Relaxed structures: Ga7PAs2Sb4

In Ga7PAs2Sb4, one As atom in 6 (site 2 of 2) was replaced by Si, S or Se. All runs used one cell of 42 atoms, in which the atoms and the lattice relaxed.

Ga7PAs2Sb4 (Cm), relaxed in r2SCAN:
{"group": "Cm", "cell": {"a": 7.243, "b": 4.177, "c": 24.032, "beta": 95.75}, "sites": [["As", "2a", 0.036, 0.5, 0.608], ["As", "2a", 0.2477, 0, 0.7426], ["Ga", "2a", 0.0703, 0.5, 0.7108], ["Ga", "2a", 0.1416, 0, 0.4251], ["Ga", "2a", 0.2154, 0.5, 0.1469], ["Ga", "2a", 0.2815, 0, 0.845], ["Ga", "2a", 0.3586, 0.5, 0.5761], ["Ga", "2a", 0.4329, 0, 0.2987], ["Ga", "2a", 0.4984, 0.5, 0.9958], ["P", "2a", 0.1089, 0, 0.3265], ["Sb", "2a", 0.179, 0.5, 0.0364], ["Sb", "2a", 0.3219, 0.5, 0.4654], ["Sb", "2a", 0.3958, 0, 0.1871], ["Sb", "2a", 0.4621, 0.5, 0.8856]]}

Ga7PAs2Sb4 (Cm), relaxed in PBEsol:
{"group": "Cm", "cell": {"a": 7.221, "b": 4.167, "c": 23.942, "beta": 95.76}, "sites": [["As", "2a", 0.0358, 0.5, 0.6073], ["As", "2a", 0.2473, 0, 0.7417], ["Ga", "2a", 0.0702, 0.5, 0.7105], ["Ga", "2a", 0.1418, 0, 0.4254], ["Ga", "2a", 0.2157, 0.5, 0.147], ["Ga", "2a", 0.2812, 0, 0.8439], ["Ga", "2a", 0.359, 0.5, 0.5771], ["Ga", "2a", 0.4331, 0, 0.2994], ["Ga", "2a", 0.4984, 0.5, 0.9953], ["P", "2a", 0.1089, 0, 0.3266], ["Sb", "2a", 0.1789, 0.5, 0.0366], ["Sb", "2a", 0.322, 0.5, 0.466], ["Sb", "2a", 0.396, 0, 0.1877], ["Sb", "2a", 0.4617, 0.5, 0.8853]]}

Si substituting for As (site 2 of 2) in Ga7PAs2Sb4 (Cm), 1 in 6, relaxed in r2SCAN:
42
Lattice="-6.2375 3.5915 0.0016 0.0084 7.1975 -0.0016 -2.0725 -1.1966 -24.0155" pbc="T T T"
Ga -4.155 2.396 -23.892
Ga -6.218 5.992 -23.892
Ga -2.064 6.009 -23.894
Sb -4.142 2.404 -21.27
Sb -6.236 6 -21.27
Sb -2.066 5.99 -21.272
Ga -6.232 3.595 -20.247
Ga -2.071 3.599 -20.212
Ga -4.147 7.196 -20.248
As -6.229 3.597 -17.81
Si -2.068 3.601 -17.841
As -4.144 7.197 -17.812
Ga -2.075 1.269 -17.134
Ga -4.091 4.761 -17.134
Ga -6.287 8.358 -17.135
As -2.073 1.19 -14.639
As -4.158 4.803 -14.639
As -6.215 8.399 -14.64
Ga -4.148 2.4 -13.885
Ga -6.236 5.997 -13.886
Ga -2.068 5.991 -13.888
Sb -4.15 2.399 -11.208
Sb -6.232 5.996 -11.208
Sb -2.068 5.995 -11.21
Ga -6.236 3.593 -10.19
Ga -2.075 3.597 -10.182
Ga -4.15 7.193 -10.191
P -6.233 3.594 -7.829
P -2.073 3.599 -7.824
P -4.148 7.195 -7.831
Ga -2.076 1.198 -7.143
Ga -4.153 4.796 -7.143
Ga -6.228 8.392 -7.146
Sb -2.076 1.198 -4.487
Sb -4.153 4.795 -4.487
Sb -6.229 8.392 -4.491
Ga -4.162 2.392 -3.503
Ga -6.237 5.991 -3.503
Ga -2.074 5.993 -3.504
Sb -4.156 2.396 -0.872
Sb -6.228 6 -0.872
Sb -2.063 5.996 -0.874

Si substituting for As (site 2 of 2) in Ga7PAs2Sb4 (Cm), 1 in 6, relaxed in PBEsol:
42
Lattice="-6.2165 3.5827 0.001 0.0056 7.175 -0.001 -2.0682 -1.1941 -23.979" pbc="T T T"
Ga -6.2 5.974 -23.85
Ga -2.062 5.99 -23.851
Ga -4.145 2.388 -23.849
Sb -4.131 2.396 -21.233
Sb -6.219 5.982 -21.234
Sb -2.064 5.97 -21.235
Ga -6.214 3.584 -20.207
Ga -2.067 3.588 -20.171
Ga -4.138 7.173 -20.208
As -6.211 3.586 -17.771
Si -2.065 3.589 -17.802
As -4.135 7.175 -17.772
Ga -2.069 1.262 -17.102
Ga -4.082 4.749 -17.102
Ga -6.267 8.335 -17.103
As -2.068 1.185 -14.614
As -4.149 4.788 -14.614
As -6.198 8.374 -14.615
Ga -4.135 2.394 -13.863
Ga -6.219 5.98 -13.863
Ga -2.065 5.971 -13.864
Sb -4.139 2.392 -11.194
Sb -6.215 5.979 -11.194
Sb -2.065 5.975 -11.195
Ga -6.215 3.584 -10.165
Ga -2.07 3.586 -10.156
Ga -4.139 7.172 -10.166
P -6.214 3.584 -7.813
P -2.069 3.587 -7.806
P -4.138 7.173 -7.814
Ga -2.071 1.194 -7.159
Ga -4.142 4.781 -7.159
Ga -6.21 8.367 -7.163
Sb -2.071 1.194 -4.498
Sb -4.142 4.781 -4.498
Sb -6.211 8.367 -4.504
Ga -4.148 2.386 -3.501
Ga -6.217 5.975 -3.501
Ga -2.069 5.975 -3.502
Sb -4.145 2.388 -0.877
Sb -6.21 5.983 -0.877
Sb -2.059 5.977 -0.878

S substituting for As (site 2 of 2) in Ga7PAs2Sb4 (Cm), 1 in 6, relaxed in r2SCAN:
42
Lattice="-6.2954 3.6432 0.0022 -0.0075 7.2736 -0.0022 -2.0833 -1.2028 -23.7943" pbc="T T T"
Ga -4.171 2.444 -23.702
Ga -6.296 6.083 -23.705
Ga -2.089 6.058 -23.707
Sb -2.095 6.059 -21.052
Sb -4.178 2.44 -21.046
Sb -6.298 6.077 -21.05
Ga -6.286 3.649 -20.133
Ga -2.087 3.647 -20.072
Ga -4.192 7.283 -20.136
As -6.288 3.649 -17.692
S -2.083 3.649 -17.656
As -4.193 7.281 -17.694
Ga -2.082 1.179 -16.898
Ga -4.222 4.886 -16.898
Ga -6.242 8.526 -16.896
As -2.093 1.237 -14.461
As -4.177 4.846 -14.461
As -6.313 8.485 -14.46
Ga -4.199 2.428 -13.727
Ga -6.281 6.066 -13.726
Ga -2.097 6.079 -13.728
Sb -4.199 2.428 -11.078
Sb -6.294 6.066 -11.076
Sb -2.103 6.067 -11.079
Ga -6.293 3.645 -10.116
Ga -2.098 3.641 -10.125
Ga -4.199 7.279 -10.118
P -6.293 3.647 -7.758
P -2.098 3.641 -7.762
P -4.198 7.278 -7.76
Ga -2.093 1.217 -7.118
Ga -4.194 4.857 -7.118
Ga -6.295 8.496 -7.113
Sb -2.097 1.215 -4.449
Sb -4.198 4.854 -4.449
Sb -6.298 8.493 -4.441
Ga -4.19 2.433 -3.504
Ga -6.294 6.067 -3.504
Ga -2.102 6.067 -3.506
Sb -4.191 2.432 -0.851
Sb -6.299 6.059 -0.851
Sb -2.111 6.066 -0.853

S substituting for As (site 2 of 2) in Ga7PAs2Sb4 (Cm), 1 in 6, relaxed in PBEsol:
42
Lattice="-6.2736 3.6325 0.003 -0.009 7.2494 -0.003 -2.0708 -1.1956 -23.729" pbc="T T T"
Ga -4.15 2.441 -23.638
Ga -2.078 6.039 -23.644
Ga -6.272 6.068 -23.641
Sb -4.159 2.435 -20.992
Sb -2.086 6.039 -20.999
Sb -6.276 6.061 -20.996
Ga -6.261 3.64 -20.081
Ga -4.175 7.262 -20.084
Ga -2.076 3.638 -20.009
As -6.263 3.641 -17.643
S -2.074 3.639 -17.6
As -4.176 7.259 -17.646
Ga -2.071 1.19 -16.852
Ga -4.193 4.867 -16.852
Ga -6.227 8.496 -16.85
As -2.083 1.237 -14.414
As -4.159 4.832 -14.414
As -6.291 8.459 -14.413
Ga -4.183 2.421 -13.688
Ga -6.254 6.048 -13.686
Ga -2.087 6.064 -13.689
Sb -4.184 2.421 -11.047
Sb -6.271 6.047 -11.045
Sb -2.096 6.049 -11.048
Ga -6.27 3.635 -10.082
Ga -2.089 3.63 -10.095
Ga -4.185 7.257 -10.085
P -6.27 3.637 -7.728
P -2.09 3.63 -7.736
P -4.183 7.256 -7.731
Ga -2.083 1.215 -7.105
Ga -4.178 4.843 -7.105
Ga -6.272 8.47 -7.098
Sb -2.088 1.213 -4.444
Sb -4.183 4.84 -4.444
Sb -6.276 8.467 -4.434
Ga -4.173 2.427 -3.496
Ga -6.271 6.049 -3.496
Ga -2.095 6.049 -3.499
Sb -4.176 2.426 -0.854
Sb -6.278 6.039 -0.853
Sb -2.107 6.047 -0.856

Se substituting for As (site 2 of 2) in Ga7PAs2Sb4 (Cm), 1 in 6, relaxed in r2SCAN:
42
Lattice="-6.3067 3.651 0.0027 -0.0085 7.2872 -0.0027 -2.0838 -1.2031 -23.8487" pbc="T T T"
Ga -4.184 2.446 -23.778
Ga -6.295 6.092 -23.78
Ga -2.09 6.082 -23.783
Sb -4.199 2.437 -21.119
Sb -6.292 6.081 -21.123
Sb -2.098 6.09 -21.126
Ga -6.295 3.658 -20.178
Ga -2.089 3.655 -20.219
Ga -4.198 7.299 -20.18
As -6.298 3.657 -17.727
Se -2.086 3.657 -17.693
As -4.2 7.296 -17.73
Ga -2.085 1.12 -16.906
Ga -4.283 4.926 -16.906
Ga -6.195 8.577 -16.902
As -2.096 1.23 -14.47
As -4.193 4.862 -14.47
As -6.314 8.509 -14.469
Ga -4.202 2.436 -13.737
Ga -6.294 6.081 -13.736
Ga -2.099 6.088 -13.739
Sb -4.203 2.435 -11.088
Sb -6.309 6.081 -11.087
Sb -2.107 6.075 -11.089
Ga -2.101 3.648 -10.133
Ga -6.303 3.654 -10.132
Ga -4.206 7.294 -10.135
P -2.101 3.648 -7.771
P -6.303 3.655 -7.773
P -4.205 7.293 -7.775
Ga -2.095 1.22 -7.132
Ga -4.201 4.868 -7.132
Ga -6.304 8.514 -7.131
Sb -2.1 1.218 -4.461
Sb -4.205 4.865 -4.461
Sb -6.309 8.511 -4.459
Ga -4.198 2.438 -3.522
Ga -6.305 6.083 -3.522
Ga -2.103 6.078 -3.525
Sb -4.205 2.434 -0.868
Sb -6.311 6.079 -0.868
Sb -2.11 6.075 -0.87

Se substituting for As (site 2 of 2) in Ga7PAs2Sb4 (Cm), 1 in 6, relaxed in PBEsol:
42
Lattice="-6.2851 3.6406 0.0037 -0.0103 7.2633 -0.0037 -2.0705 -1.1954 -23.7838" pbc="T T T"
Ga -4.163 2.443 -23.715
Ga -6.269 6.078 -23.717
Ga -2.078 6.065 -23.721
Sb -4.181 2.432 -21.067
Sb -6.268 6.065 -21.071
Sb -2.089 6.072 -21.075
Ga -2.078 3.647 -20.161
Ga -6.269 3.65 -20.125
Ga -4.181 7.279 -20.128
As -6.273 3.65 -17.679
As -4.183 7.275 -17.682
Se -2.076 3.647 -17.641
Ga -2.074 1.128 -16.859
Ga -4.257 4.909 -16.859
Ga -6.178 8.548 -16.855
As -2.085 1.23 -14.423
As -4.174 4.848 -14.423
As -6.292 8.483 -14.422
Ga -4.185 2.43 -13.697
Ga -6.267 6.064 -13.696
Ga -2.089 6.073 -13.699
Sb -4.187 2.429 -11.056
Sb -6.286 6.063 -11.054
Sb -2.1 6.057 -11.058
Ga -6.28 3.644 -10.099
Ga -2.093 3.638 -10.101
Ga -4.191 7.272 -10.102
P -6.28 3.646 -7.743
P -2.092 3.638 -7.744
P -4.19 7.271 -7.747
Ga -2.085 1.218 -7.118
Ga -4.184 4.855 -7.118
Ga -6.281 8.489 -7.116
Sb -2.091 1.215 -4.456
Sb -4.19 4.851 -4.456
Sb -6.287 8.486 -4.453
Ga -4.181 2.432 -3.515
Ga -6.282 6.065 -3.514
Ga -2.095 6.06 -3.518
Sb -4.19 2.427 -0.871
Sb -6.29 6.059 -0.87
Sb -2.105 6.055 -0.874
